Relaxed structures: CuGaTe2

Biaxial strain was applied to CuGaTe2 in the (001) plane. Positive strain is tensile. The atoms and the rest of the lattice relaxed, so that the only stress is the imposed one.

CuGaTe2 (I-42d), -1.6% biaxial strain in the (001) plane, relaxed in PBE:
{"group": "I-42d", "cell": {"a": 5.998, "c": 12.375}, "sites": [["Cu", "4a", 0, 0, 0], ["Ga", "4b", 0, 0, 0.5], ["Te", "8d", 0.236, 0.75, 0.125]]}

CuGaTe2 (I-42d), -0.8% biaxial strain in the (001) plane, relaxed in PBE:
{"group": "I-42d", "cell": {"a": 6.047, "c": 12.272}, "sites": [["Cu", "4a", 0, 0, 0], ["Ga", "4b", 0, 0, 0.5], ["Te", "8d", 0.2364, 0.75, 0.125]]}

CuGaTe2 (I-42d), +0.8% biaxial strain in the (001) plane, relaxed in PBE:
{"group": "I-42d", "cell": {"a": 6.145, "c": 12.065}, "sites": [["Cu", "4a", 0, 0, 0], ["Ga", "4b", 0, 0, 0.5], ["Te", "8d", 0.2373, 0.75, 0.125]]}

CuGaTe2 (I-42d), +1.6% biaxial strain in the (001) plane, relaxed in PBE:
{"group": "I-42d", "cell": {"a": 6.193, "c": 11.96}, "sites": [["Cu", "4a", 0, 0, 0], ["Ga", "4b", 0, 0, 0.5], ["Te", "8d", 0.2377, 0.75, 0.125]]}

CuGaTe2 (I-42d), +1.6% biaxial strain in the (001) plane, other dimensions held, relaxed in PBE:
{"group": "I-42d", "cell": {"a": 6.193, "c": 12.169}, "sites": [["Cu", "4a", 0, 0, 0], ["Ga", "4b", 0, 0, 0.5], ["Te", "8d", 0.2375, 0.75, 0.125]]}
